Crystal record: Pd4TeSSe6 (P1)

This crystal was derived from Pd2TeSe3 (Pc; itself made from PdSe2 by substitution) by replacing 50% of the Te by S in an ordered pattern.

How was it computed?
Structure relaxed by PBEsol in the program VASP. Also run on that structure: LAK (VASP).

Computing times, on virtual CPUs of a shared AMD EPYC server
Method | k-points | One run
PBEsol (VASP) | 5×5×5 | 3.9 min on 2 CPUs
LAK (VASP) | 5×5×5 | 7.8 min on 4 CPUs
HSE06 (VASP) | 6×6×6 | 2 h on 16 CPUs
One run is the wall time to compute the 12-atom cell from scratch, at fixed geometry with those k-points, plus any analysis of its bands, orbitals and charges, which differs between methods. HSE06 (VASP) takes its exact exchange from every second k-point along each axis.

The formation energy's elemental references include the S8 molecule. Optical values are for the mean permittivity over polarisations, from direct transitions, broadened by 0.1 eV or more, and lack excitons, local fields and phonons. They have a k-mesh of their own (8×8×8), which can leave them a few per cent off. Free electrons have Gaussian fillings of 0.2 eV here, and an assumed damping of 0.1 eV. In tests on known metals, the reflectance of orange or red light was typically 5 points off, but up to 30 in coloured ones such as copper and gold. The k-mesh alone can make changes of about 3% in the density of states, so its trend here is hardly resolved.

Where are the atoms?
The crystal is triclinic, P1 (No. 1), with a = 6.149 Å, b = 6.170 Å, c = 6.230 Å, α = 90.4°, β = 90.3°, γ = 90.4°. Its sites are Se (0.117, 0.389, 0.865), (0.382, 0.881, 0.629), (0.888, 0.114, 0.364), (0.112, 0.883, 0.134), (0.388, 0.391, 0.355), (0.885, 0.612, 0.634); Pd (0.990, 0.502, 0.246), (0.499, 0.987, 0.254), (0.498, 0.510, 0.750), (0.008, 0.997, 0.744); S (0.607, 0.606, 0.149); Te (0.624, 0.125, 0.875).

What does the calculation predict?
Property | PBEsol | LAK
Formation energy (eV/atom) | −0.284 | n/a
Volume per atom (Å³) | 19.69 | n/a
Reflectance at 589 nm (%) | 47.3 | 40.7
Refractive index at 589 nm | 2.69 | 2.38

It has no band gap in PBEsol, and the states at the Fermi level are mainly Pd d and Se p. It has none in HSE06 either. The machine-learned potential PET-MAD-S 1.6 has no result, as it relaxes the crystal to another structure.

What is known of its stability?
Its PBEsol energy of mixing from Pd2TeSe3 and Pd2SSe3 in the Pc structure is +8 meV/atom.